Relaxed structures: SiC

In SiC, every Si atom was replaced by Ge or Sn. Each began in the structure of SiC, and the atoms and the lattice relaxed within its symmetry.

GeC (Fm-3m), held on the lattice of SiC, relaxed in PBEsol (VASP):
{"group": "Fm-3m", "cell": {"a": 4.037}, "sites": [["C", "4b", 0, 0, 0.5], ["Ge", "4a", 0, 0, 0]]}
